Relaxed structures: AgC2N2H4S

In AgC2N2H4S, one Ag atom in 6 was replaced by Zn, Cd or Hg. All runs used one cell of 60 atoms, in which the atoms and the lattice relaxed.

Zn substituting for Ag in AgC2N2H4S (P-1), 1 in 6, spin-polarized, relaxed in PBEsol:
60
Lattice="-5.3742 6.2879 -0.1008 -4.9379 -3.4328 6.1466 7.6153 2.886 6.3416" pbc="T T T"
C -2.89 4.45 1.049
H -1.129 2.808 1.418
S -4.387 5.173 1.399
H -2.064 0.525 1.794
N -0.624 2.048 1.937
C -1.575 1.12 2.585
H -0.077 2.544 2.663
H -3.202 2.526 2.816
H 2.539 2.314 2.988
H -0.995 0.412 3.208
H -4.046 0.31 3.284
H -3.403 6.315 3.316
C -2.634 1.807 3.438
C 3.205 1.676 3.599
N -3.576 0.847 4.032
N -2.962 6.87 4.071
H -2.164 2.383 4.252
H 3.581 2.304 4.425
H -3.071 0.152 4.603
H -2.355 6.212 4.588
S 0.71 3.876 4.745
S -5.612 4.078 4.808
C -0.756 4.25 5.355
C -7.055 4.455 5.448
Ag -5.129 1.553 5.464
Ag 0.909 1.155 5.639
Ag 1.614 7.451 5.712
N -1.82 4.55 5.774
N 4.19 4.531 5.833
N -2.756 -1.586 6.003
N -0.319 7.479 6.501
N -0.929 1.182 6.623
Zn -4.393 -2.37 6.734
N -6.748 0.923 6.667
Ag -3.635 4.564 6.78
Ag 2.349 4.567 6.82
C -1.988 1.495 7.045
C 4.009 1.493 7.061
S -3.45 1.878 7.656
S 2.562 1.882 7.708
H -0.349 -0.465 7.849
H 0.229 5.813 7.755
H -6.313 3.422 7.96
H -0.312 3.436 8.074
N 0.848 5.176 8.283
N 0.241 -1.15 8.351
C -5.942 4.041 8.797
C 0.073 4.083 8.882
H 1.283 5.751 9.022
H 0.703 -0.631 9.114
H -1.75 5.218 9.151
H -5.282 3.397 9.407
H 0.763 3.471 9.494
H -2.336 2.948 9.567
C -1.077 4.573 9.749
N -1.867 3.478 10.321
H -0.681 5.187 10.578
H -1.258 2.808 10.816
S 1.851 0.599 11.014
C 0.345 0.881 11.594
